Relaxed structures: HfSnTe3S

One point defect at a time was put into HfSnTe3S: Te vacancy (site 3 of 3); S-on-Sn antisite. The perfect cell has 24 atoms. Its lattice was held, and the atoms relaxed.

HfSnTe3S (Pm), relaxed in r2SCAN+D3(BJ) (VASP):
{"group": "Pm", "cell": {"a": 6.626, "b": 3.858, "c": 7.196, "beta": 91.14}, "sites": [["Hf", "1a", 0.9441, 0, 0.9852], ["S", "1b", 0.7673, 0.5, 0.8517], ["Sn", "1b", 0.0381, 0.5, 0.4743], ["Te", "1a", 0.2564, 0, 0.7064], ["Te", "1a", 0.7405, 0, 0.3419], ["Te", "1b", 0.2535, 0.5, 0.1405]]}

HfSnTe3S (Pm), relaxed in PBE+D3(BJ) (VASP):
{"group": "Pm", "cell": {"a": 6.426, "b": 3.807, "c": 7.151, "beta": 90.15}, "sites": [["Hf", "1a", 0.941, 0, 0.9853], ["S", "1b", 0.763, 0.5, 0.8397], ["Sn", "1b", 0.0352, 0.5, 0.4831], ["Te", "1a", 0.2747, 0, 0.7136], ["Te", "1a", 0.726, 0, 0.3405], ["Te", "1b", 0.2601, 0.5, 0.1378]]}

A neutral Te vacancy (site 3 of 3) in HfSnTe3S (Pm), 24-atom cell, relaxed in r2SCAN+D3(BJ) (VASP):
23
Lattice="0 -6.5444 7.1389 0 6.7076 7.2519 -7.7157 6.626 0.0565" pbc="T T T"
S -5.765 5.098 1.099
Te -3.874 1.772 2.136
Te 0 1.703 2.156
Sn -1.921 0.219 3.736
Sn -5.794 6.845 3.793
Te 0 -1.861 4.66
Te -3.893 4.912 4.827
Te -1.883 1.724 6.181
Te -5.832 8.35 6.237
Te -5.792 1.745 6.272
Hf 0 -0.358 6.975
Hf -3.845 -0.23 7.29
Hf -3.87 6.396 7.347
Hf 0 6.33 7.365
S -1.847 -1.244 8.334
S -1.951 5.179 8.295
S -5.869 5.383 8.39
Te -3.842 1.853 9.331
Sn -2.054 0.296 11.053
Sn -5.662 6.922 11.11
Te 0 -1.552 11.886
Te -3.823 4.993 12.022
Te -1.923 1.826 13.467

A neutral Te vacancy (site 3 of 3) in HfSnTe3S (Pm), 24-atom cell, relaxed in PBE+D3(BJ) (VASP):
23
Lattice="0 -6.408 7.1513 0 6.4444 7.1514 -7.6133 6.4262 0.0001" pbc="T T T"
S -5.682 4.881 1.106
Te 0 1.743 2.094
Te -3.813 1.796 2.075
Sn -1.898 0.191 3.688
Sn -5.716 6.618 3.688
Te 0 -1.93 4.637
Te -3.82 4.665 4.734
Te -5.728 1.696 6.243
Te -1.859 1.703 6.173
Te -5.754 8.129 6.173
Hf 0 -0.403 6.934
Hf -3.803 -0.305 7.245
Hf -3.81 6.121 7.245
Hf 0 6.043 7.277
S -1.821 -1.326 8.315
S -1.931 4.899 8.258
S -5.792 5.1 8.316
Te -3.8 1.815 9.226
Sn -1.972 0.202 10.918
Sn -5.641 6.628 10.918
Te 0 -1.744 11.868
Te -3.793 4.683 11.886
Te -1.885 1.714 13.395

A neutral S-on-Sn antisite in HfSnTe3S (Pm), 24-atom cell, relaxed in r2SCAN+D3(BJ) (VASP):
24
Lattice="0 -6.5444 7.1389 0 6.7076 7.2519 -7.7157 6.626 0.0565" pbc="T T T"
S -5.787 5.164 1.18
Te -4.035 1.67 2.219
Te -7.685 8.396 2.17
Sn -1.993 0.347 3.833
Sn -5.787 6.871 3.771
Te -0.071 -1.651 4.68
Te -3.787 4.975 4.736
Te -5.787 1.557 5.925
Te -5.787 8.346 6.199
Te -1.898 1.788 6.278
Hf -3.823 -0.27 7.331
Hf -7.697 6.341 7.33
Hf -3.877 6.341 7.33
Hf -0.035 6.356 7.388
S -1.9 -1.462 8.228
S -5.787 5.143 8.244
S -1.958 5.164 8.285
Te -3.889 1.851 9.309
Te -7.538 8.377 9.471
Sn -1.865 0.429 11.029
S -5.787 6.937 11.011
Te -7.636 5.092 12.03
Te -3.938 5.092 12.03
Te -1.96 1.87 13.474

A neutral S-on-Sn antisite in HfSnTe3S (Pm), 24-atom cell, relaxed in PBE+D3(BJ) (VASP):
24
Lattice="0 -6.408 7.1513 0 6.4444 7.1514 -7.6133 6.4262 0.0001" pbc="T T T"
S -5.71 4.921 1.133
Te -3.991 1.715 2.129
Sn -1.941 0.298 3.735
Sn -5.71 6.518 3.65
Te -0.105 -1.784 4.7
Te -3.702 4.642 4.7
Te -5.71 1.551 5.974
Te -5.71 8.068 6.085
Te -1.848 1.731 6.252
Hf -7.591 6.048 7.237
Hf -3.829 6.048 7.237
Hf -3.77 -0.342 7.283
Hf -0.037 6.085 7.284
S -5.71 4.879 8.241
S -1.881 -1.513 8.292
S -1.926 4.914 8.293
Te -7.527 1.815 9.189
Te -3.893 1.815 9.189
Te -7.429 8.159 9.28
Sn -1.866 0.316 10.886
S -5.71 6.762 10.858
Te -7.483 4.8 11.877
Te -3.937 4.8 11.877
Te -1.959 1.749 13.403
